Magnetic moments of Pt2NiSb2 (Ibam)

The starting structure is that of Pt3Sb2 (Ibam), with the Pt on one of its sites replaced by Ni.

VASP relaxed the atoms and the lattice in PBE, with PBE PAW potentials (Ni_pv, Sb, Pt), a 520 eV cutoff, Gaussian smearing of 0.1 eV and 7×7×7 k-points along the computed cell's own vectors. The spins are collinear and spin–orbit coupling is left out, so no moment has an orbital part. An atom's moment is the part within a sphere round it, so the atoms' moments needn't add up to the cell's.

Computing times, on virtual CPUs of a shared server
Method | k-points | Work | Runs | Total CPU time
PBE (VASP) | 7×7×7 | 1 cell of 10 atoms, relaxed | 7 | 8.6 h
A total includes any relaxation, mostly from another method's geometry, and further runs for band edges, spin states, other properties or references, whose cells and meshes can differ.

The PBE formation energy is against the pure elements, each relaxed by the same method, and has no fitted corrections. In a test on known compounds, such values lay typically 0.05 eV per atom from measured enthalpies, and over 0.18 in one case of ten. It doesn't show whether the crystal is stable against other compounds.

Net spin moment of the 10-atom cell: PBE gives 0.00 μB
Formation energy: PBE gives −0.334 eV/atom
Volume: PBE gives 18.15 Å³ per atom

In PBE the state given has no atom with a moment of 0.1 μB or more, and no gap or one of under 0.1 eV. Its spins started with sizes of 1.5 μB on Ni. The crystal was first relaxed from a start with parallel spins, and two other patterns of signs were then tried at that geometry. Both ended with much the same moments as the first. An order that wasn't tried may lie lower. The relaxation kept the symmetry of the atoms and their starting spins. Any distortions of under 0.02 Å were then averaged out.

The crystal is orthorhombic (Ibam). Its 10-atom cell in JSON:
{"lattice_angstrom": [[-3.1588, 5.561, 2.5837], [3.1588, -5.561, 2.5837], [3.1588, 5.561, -2.5837]], "species": ["Ni", "Ni", "Sb", "Sb", "Sb", "Sb", "Pt", "Pt", "Pt", "Pt"], "fractional": [[0.75, 0.75, 0.0], [0.25, 0.25, 0.0], [0.3484, 0.2771, 0.6255], [0.6516, 0.7229, 0.3745], [0.1516, 0.7771, 0.9287], [0.8484, 0.2229, 0.0713], [0.8934, 0.6376, 0.531], [0.1066, 0.3624, 0.469], [0.3934, 0.8624, 0.2557], [0.6066, 0.1376, 0.7443]]}

Spin moments in μB, in the same order of atoms:
PBE: 0.00 0.00 0.00 0.00 0.00 0.00 0.00 0.00 0.00 0.00